Relaxed structures: Zr2OsCo

Biaxial strain was applied to Zr2OsCo in the (110) plane. Positive strain is tensile. The atoms and the rest of the lattice relaxed, so that the only stress is the imposed one.

Zr2OsCo (R-3m), spin-polarized, not the ground state, relaxed in PBEsol:
{"group": "R-3m", "cell": {"a": 4.537, "c": 11.096}, "sites": [["Co", "3a", 0, 0, 0], ["Os", "3b", 0, 0, 0.5], ["Zr", "6c", 0, 0, 0.2496]]}

Zr2OsCo (R-3m), -3% biaxial strain in the (110) plane, spin-polarized, not the ground state, relaxed in PBEsol:
{"group": "C2/m", "cell": {"a": 7.777, "b": 4.401, "c": 4.675, "beta": 126.88}, "sites": [["Co", "2a", 0, 0, 0], ["Os", "2d", 0, 0.5, 0.5], ["Zr", "4i", 0.2486, 0.5, 0.248]]}

Zr2OsCo (R-3m), -3% biaxial strain in the (110) plane, spin-polarized, not the ground state, relaxed in r2SCAN:
{"group": "C2/m", "cell": {"a": 7.872, "b": 4.46, "c": 4.721, "beta": 126.77}, "sites": [["Co", "2a", 0, 0, 0], ["Os", "2d", 0, 0.5, 0.5], ["Zr", "4i", 0.2499, 0.5, 0.2489]]}

Zr2OsCo (R-3m), -3% biaxial strain in the (110) plane, spin-polarized, not the ground state, relaxed in HSE06:
{"group": "C2/m", "cell": {"a": 7.884, "b": 4.468, "c": 4.723, "beta": 126.73}, "sites": [["Co", "2a", 0, 0, 0], ["Os", "2d", 0, 0.5, 0.5], ["Zr", "4i", 0.2493, 0, 0.7499]]}

Zr2OsCo (R-3m), -1.5% biaxial strain in the (110) plane, spin-polarized, not the ground state, relaxed in PBEsol:
{"group": "C2/m", "cell": {"a": 7.81, "b": 4.469, "c": 4.603, "beta": 126.02}, "sites": [["Co", "2a", 0, 0, 0], ["Os", "2d", 0, 0.5, 0.5], ["Zr", "4i", 0.2495, 0.5, 0.2489]]}

Zr2OsCo (R-3m), -1.5% biaxial strain in the (110) plane, spin-polarized, not the ground state, relaxed in r2SCAN:
{"group": "C2/m", "cell": {"a": 7.915, "b": 4.528, "c": 4.658, "beta": 126.0}, "sites": [["Co", "2a", 0, 0, 0], ["Os", "2d", 0, 0.5, 0.5], ["Zr", "4i", 0.2497, 0, 0.7507]]}

Zr2OsCo (R-3m), -1.5% biaxial strain in the (110) plane, spin-polarized, not the ground state, relaxed in HSE06:
{"group": "C2/m", "cell": {"a": 7.929, "b": 4.537, "c": 4.663, "beta": 125.98}, "sites": [["Co", "2a", 0, 0, 0], ["Os", "2d", 0, 0.5, 0.5], ["Zr", "4i", 0.2493, 0, 0.75]]}

Zr2OsCo (R-3m), +1.5% biaxial strain in the (110) plane, spin-polarized, not the ground state, relaxed in PBEsol:
{"group": "C2/m", "cell": {"a": 7.887, "b": 4.605, "c": 4.462, "beta": 124.38}, "sites": [["Co", "2a", 0, 0, 0], ["Os", "2d", 0, 0.5, 0.5], ["Zr", "4i", 0.249, 0, 0.7497]]}

Zr2OsCo (R-3m), +1.5% biaxial strain in the (110) plane, spin-polarized, not the ground state, relaxed in r2SCAN:
{"group": "C2/m", "cell": {"a": 8.005, "b": 4.666, "c": 4.534, "beta": 124.49}, "sites": [["Co", "2a", 0, 0, 0], ["Os", "2d", 0, 0.5, 0.5], ["Zr", "4i", 0.2496, 0, 0.7486]]}

Zr2OsCo (R-3m), +1.5% biaxial strain in the (110) plane, spin-polarized, not the ground state, relaxed in HSE06:
{"group": "C2/m", "cell": {"a": 8.024, "b": 4.675, "c": 4.548, "beta": 124.51}, "sites": [["Co", "2a", 0, 0, 0], ["Os", "2d", 0, 0.5, 0.5], ["Zr", "4i", 0.2498, 0.5, 0.2505]]}

Zr2OsCo (R-3m), +3% biaxial strain in the (110) plane, spin-polarized, not the ground state, relaxed in PBEsol:
{"group": "C2/m", "cell": {"a": 7.928, "b": 4.674, "c": 4.393, "beta": 123.57}, "sites": [["Co", "2a", 0, 0, 0], ["Os", "2d", 0, 0.5, 0.5], ["Zr", "4i", 0.2484, 0, 0.7491]]}

Zr2OsCo (R-3m), +3% biaxial strain in the (110) plane, spin-polarized, not the ground state, relaxed in r2SCAN:
{"group": "C2/m", "cell": {"a": 8.05, "b": 4.735, "c": 4.471, "beta": 123.71}, "sites": [["Co", "2a", 0, 0, 0], ["Os", "2d", 0, 0.5, 0.5], ["Zr", "4i", 0.2499, 0, 0.749]]}

Zr2OsCo (R-3m), +3% biaxial strain in the (110) plane, spin-polarized, not the ground state, relaxed in HSE06:
{"group": "C2/m", "cell": {"a": 8.073, "b": 4.744, "c": 4.49, "beta": 123.79}, "sites": [["Co", "2a", 0, 0, 0], ["Os", "2d", 0, 0.5, 0.5], ["Zr", "4i", 0.2488, 0.5, 0.2494]]}

Zr2OsCo (R-3m), +3% biaxial strain in the (110) plane, other dimensions held, spin-polarized, not the ground state, relaxed in PBEsol:
{"group": "C2/m", "cell": {"a": 8.005, "b": 4.674, "c": 4.532, "beta": 124.39}, "sites": [["Co", "2a", 0, 0, 0], ["Os", "2d", 0, 0.5, 0.5], ["Zr", "4i", 0.2491, 0, 0.75]]}

Zr2OsCo (R-3m), +3% biaxial strain in the (110) plane, other dimensions held, spin-polarized, not the ground state, relaxed in r2SCAN:
{"group": "C2/m", "cell": {"a": 8.121, "b": 4.735, "c": 4.597, "beta": 124.46}, "sites": [["Co", "2a", 0, 0, 0], ["Os", "2d", 0, 0.5, 0.5], ["Zr", "4i", 0.2499, 0, 0.7508]]}

Zr2OsCo (R-3m), +3% biaxial strain in the (110) plane, other dimensions held, spin-polarized, not the ground state, relaxed in HSE06:
{"group": "C2/m", "cell": {"a": 8.138, "b": 4.744, "c": 4.606, "beta": 124.47}, "sites": [["Co", "2a", 0, 0, 0], ["Os", "2d", 0, 0.5, 0.5], ["Zr", "4i", 0.2494, 0.5, 0.2501]]}
